Relaxed structures: ZrS

In ZrS, one Zr atom in 16 was replaced by Na, Ag or W. All runs used one cell of 32 atoms, in which the atoms and the lattice relaxed.

Na substituting for Zr in ZrS (P4/nmm), 1 in 16, relaxed in r2SCAN:
{"group": "I4mm", "cell": {"a": 10.243, "c": 11.057}, "sites": [["Na", "2a", 0, 0, 0.9941], ["S", "2a", 0, 0, 0.2432], ["S", "2a", 0, 0, 0.7383], ["S", "4b", 0, 0.5, 0.2207], ["S", "8c", 0.2499, 0.2499, 0.7274], ["S", "8d", 0, 0.2499, 0.5223], ["S", "8d", 0, 0.2531, 0.0169], ["Zr", "2a", 0, 0, 0.4769], ["Zr", "4b", 0, 0.5, 0.4667], ["Zr", "8c", 0.2481, 0.2481, 0.4675], ["Zr", "8d", 0, 0.254, 0.2798], ["Zr", "8d", 0, 0.2575, 0.7793]]}

Na substituting for Zr in ZrS (P4/nmm), 1 in 16, relaxed in PBEsol:
{"group": "I4mm", "cell": {"a": 10.151, "c": 10.819}, "sites": [["Na", "2a", 0, 0, 0.9896], ["S", "2a", 0, 0, 0.2402], ["S", "2a", 0, 0, 0.7344], ["S", "4b", 0, 0.5, 0.2229], ["S", "8c", 0.2497, 0.2497, 0.7267], ["S", "8d", 0, 0.25, 0.5227], ["S", "8d", 0, 0.2532, 0.0193], ["Zr", "2a", 0, 0, 0.4768], ["Zr", "4b", 0, 0.5, 0.4693], ["Zr", "8c", 0.2487, 0.2487, 0.4695], ["Zr", "8d", 0, 0.2517, 0.2773], ["Zr", "8d", 0, 0.2559, 0.7783]]}

Ag substituting for Zr in ZrS (P4/nmm), 1 in 16, relaxed in r2SCAN:
{"group": "I4mm", "cell": {"a": 10.177, "c": 11.208}, "sites": [["Ag", "2a", 0, 0, 0.9512], ["S", "2a", 0, 0, 0.2324], ["S", "2a", 0, 0, 0.7081], ["S", "4b", 0, 0.5, 0.2301], ["S", "8c", 0.2489, 0.2489, 0.7293], ["S", "8d", 0, 0.2504, 0.5215], ["S", "8d", 0, 0.2551, 0.0261], ["Zr", "2a", 0, 0, 0.4679], ["Zr", "4b", 0, 0.5, 0.4685], ["Zr", "8c", 0.2483, 0.2483, 0.9678], ["Zr", "8d", 0, 0.2473, 0.7852], ["Zr", "8d", 0, 0.2489, 0.2807]]}

Ag substituting for Zr in ZrS (P4/nmm), 1 in 16, relaxed in PBEsol:
{"group": "I4mm", "cell": {"a": 10.088, "c": 10.933}, "sites": [["Ag", "2a", 0, 0, 0.9495], ["S", "2a", 0, 0, 0.2274], ["S", "2a", 0, 0, 0.7075], ["S", "4b", 0, 0.5, 0.2292], ["S", "8c", 0.2488, 0.2488, 0.7289], ["S", "8d", 0, 0.2499, 0.5237], ["S", "8d", 0, 0.2535, 0.0268], ["Zr", "2a", 0, 0, 0.467], ["Zr", "4b", 0, 0.5, 0.4713], ["Zr", "8c", 0.2494, 0.2494, 0.9706], ["Zr", "8d", 0, 0.2476, 0.7834], ["Zr", "8d", 0, 0.2485, 0.2786]]}

W substituting for Zr in ZrS (P4/nmm), 1 in 16, relaxed in r2SCAN:
32
Lattice="7.197 -0.0829 5.7882 0.0011 7.1131 5.6781 -7.1131 -0.0011 5.6781" pbc="T T T"
S -0.008 1.779 2.07
Zr -3.618 1.721 4.668
Zr -0.004 1.775 4.71
Zr 3.58 1.752 4.729
Zr 0.05 5.388 4.668
W -5.816 0.473 6.181
Zr 5.545 -0.04 6.799
Zr -1.734 3.504 6.783
Zr 1.874 3.482 6.808
S -3.517 5.288 7.29
S -3.592 1.631 7.371
S 0.058 1.713 7.398
S 3.665 1.681 7.446
S 3.712 5.172 7.368
S 0.14 5.362 7.371
S 1.862 3.532 9.699
S -1.816 3.587 9.73
S -5.299 3.554 9.789
S -1.783 7.07 9.789
S 5.4 3.485 9.919
S 1.821 7.064 9.86
Zr 0.037 1.734 10.147
Zr 0.02 5.304 10.407
Zr 3.605 5.28 10.431
Zr -3.635 5.405 10.472
Zr -1.592 3.362 12.448
Zr 1.812 3.339 12.477
Zr -1.71 7.01 12.486
Zr 1.892 6.993 12.489
S 0.091 5.218 13.124
S 1.89 6.994 15.283
S -1.761 7.021 15.377

W substituting for Zr in ZrS (P4/nmm), 1 in 16, relaxed in PBEsol:
32
Lattice="7.1334 -0.0614 5.5241 -0.018 7.09 5.4688 -7.09 0.018 5.4688" pbc="T T T"
S -0.044 1.804 1.876
Zr -3.546 1.697 4.45
Zr 0.023 1.737 4.503
Zr 3.606 1.695 4.457
Zr 0.063 5.306 4.45
W -5.712 0.4 6.063
Zr 5.419 -0.013 6.53
Zr -1.748 0 6.57
Zr 1.764 -0.004 6.573
Zr -1.767 3.527 6.58
Zr 1.76 3.508 6.57
S -3.688 1.613 7.097
S 3.586 1.722 7.135
S -0.005 1.765 7.129
S 3.596 5.237 7.122
S -3.561 5.322 7.06
S 0.147 5.448 7.097
S 1.852 3.49 9.324
S -1.815 3.575 9.327
S -5.276 3.517 9.367
S 5.36 3.473 9.442
S -1.757 7.036 9.367
S 1.788 7.044 9.444
Zr 0.001 1.759 9.769
Zr 0.047 5.245 9.926
Zr 3.56 5.272 9.943
Zr -3.584 5.344 9.996
Zr 1.755 3.431 11.998
Zr -1.713 3.473 11.994
S 0.02 5.264 12.603
S -1.747 6.998 14.793
S 1.83 7.002 14.757
